Relaxed structures: In3Sn2

Biaxial strain was applied to In3Sn2 in the (001) plane. Positive strain is tensile. Indices refer to the conventional cell of the ordered crystal (Fmmm). On the tetragonal axes of the simpler crystal in which In and Sn aren't told apart, (001) is of the type {110}. The atoms and the rest of the lattice relaxed, so that the only stress is the imposed one.

In3Sn2 (Fmmm), +0.8% biaxial strain in the (001) plane, relaxed in PBEsol (VASP):
{"group": "Fmmm", "cell": {"a": 4.415, "b": 4.818, "c": 24.517}, "sites": [["In", "4a", 0, 0, 0], ["In", "8i", 0, 0, 0.2], ["Sn", "8i", 0, 0, 0.3995]]}

In3Sn2 (Fmmm), +1.6% biaxial strain in the (001) plane, relaxed in PBEsol (VASP):
{"group": "Fmmm", "cell": {"a": 4.45, "b": 4.856, "c": 24.219}, "sites": [["In", "4a", 0, 0, 0], ["In", "8i", 0, 0, 0.2], ["Sn", "8i", 0, 0, 0.3993]]}

In3Sn2 (Fmmm), +2.4% biaxial strain in the (001) plane, relaxed in PBEsol (VASP):
{"group": "Fmmm", "cell": {"a": 4.485, "b": 4.894, "c": 23.88}, "sites": [["In", "4a", 0, 0, 0], ["In", "8i", 0, 0, 0.2002], ["Sn", "8i", 0, 0, 0.3992]]}

In3Sn2 (Fmmm), +2.4% biaxial strain in the (001) plane, other dimensions held, relaxed in PBEsol (VASP):
{"group": "Fmmm", "cell": {"a": 4.485, "b": 4.894, "c": 24.8}, "sites": [["In", "4a", 0, 0, 0], ["In", "8i", 0, 0, 0.1994], ["Sn", "8i", 0, 0, 0.3996]]}
